Relaxed structures: Si

In pure Si, a fraction x of the Si atoms was replaced by C. Every composition used one cell of 8 atoms, and the atoms and the lattice relaxed.

Si7C (Cm), relaxed in r2SCAN (VASP):
{"group": "Cm", "cell": {"a": 12.825, "b": 3.642, "c": 6.132, "beta": 95.33}, "sites": [["C", "2a", 0.0579, 0, 0.8865], ["Si", "2a", 0.0541, 0.5, 0.707], ["Si", "2a", 0.1983, 0, 0.0289], ["Si", "2a", 0.2227, 0.5, 0.5845], ["Si", "2a", 0.2623, 0, 0.39], ["Si", "2a", 0.2944, 0.5, 0.9354], ["Si", "2a", 0.447, 0, 0.3548], ["Si", "2a", 0.4633, 0.5, 0.1129]]}

Si7C (Cm), relaxed in PBEsol (VASP):
{"group": "Cm", "cell": {"a": 12.792, "b": 3.625, "c": 6.122, "beta": 95.27}, "sites": [["C", "2a", 0.0571, 0, 0.8844], ["Si", "2a", 0.0533, 0.5, 0.7106], ["Si", "2a", 0.1974, 0, 0.0257], ["Si", "2a", 0.2218, 0.5, 0.5846], ["Si", "2a", 0.2621, 0, 0.3871], ["Si", "2a", 0.296, 0.5, 0.9352], ["Si", "2a", 0.4476, 0, 0.3575], ["Si", "2a", 0.4647, 0.5, 0.115]]}

SiC (Cm), relaxed in r2SCAN (VASP):
{"group": "Cm", "cell": {"a": 11.373, "b": 3.093, "c": 5.071, "beta": 98.14}, "sites": [["C", "2a", 0.0724, 0.5, 0.6438], ["C", "2a", 0.2116, 0.5, 0.596], ["C", "2a", 0.2118, 0, 0.0687], ["C", "2a", 0.4469, 0.5, 0.1036], ["Si", "2a", 0.0614, 0, 0.868], ["Si", "2a", 0.2578, 0, 0.4307], ["Si", "2a", 0.2824, 0.5, 0.9537], ["Si", "2a", 0.4559, 0, 0.3355]]}

SiC (Cm), relaxed in PBEsol (VASP):
{"group": "Cm", "cell": {"a": 11.378, "b": 3.093, "c": 5.073, "beta": 98.16}, "sites": [["C", "2a", 0.0735, 0.5, 0.6426], ["C", "2a", 0.2103, 0.5, 0.5964], ["C", "2a", 0.2115, 0, 0.0692], ["C", "2a", 0.4469, 0.5, 0.1034], ["Si", "2a", 0.0611, 0, 0.8669], ["Si", "2a", 0.2579, 0, 0.432], ["Si", "2a", 0.2826, 0.5, 0.9543], ["Si", "2a", 0.4562, 0, 0.3353]]}

SiC3 (Cm), relaxed in r2SCAN (VASP):
{"group": "Cm", "cell": {"a": 10.017, "b": 2.89, "c": 4.703, "beta": 96.5}, "sites": [["C", "2a", 0.0595, 0.5, 0.6553], ["C", "2a", 0.0604, 0, 0.886], ["C", "2a", 0.2001, 0, 0.0406], ["C", "2a", 0.2079, 0.5, 0.5802], ["C", "2a", 0.4576, 0, 0.3532], ["C", "2a", 0.4615, 0.5, 0.1369], ["Si", "2a", 0.2644, 0, 0.4073], ["Si", "2a", 0.2886, 0.5, 0.9404]]}

SiC3 (Cm), relaxed in PBEsol (VASP):
{"group": "Cm", "cell": {"a": 10.019, "b": 2.873, "c": 4.689, "beta": 96.37}, "sites": [["C", "2a", 0.059, 0.5, 0.6564], ["C", "2a", 0.06, 0, 0.8847], ["C", "2a", 0.1989, 0, 0.0394], ["C", "2a", 0.2057, 0.5, 0.5802], ["C", "2a", 0.4587, 0, 0.3524], ["C", "2a", 0.4629, 0.5, 0.14], ["Si", "2a", 0.2649, 0, 0.4068], ["Si", "2a", 0.2899, 0.5, 0.9399]]}
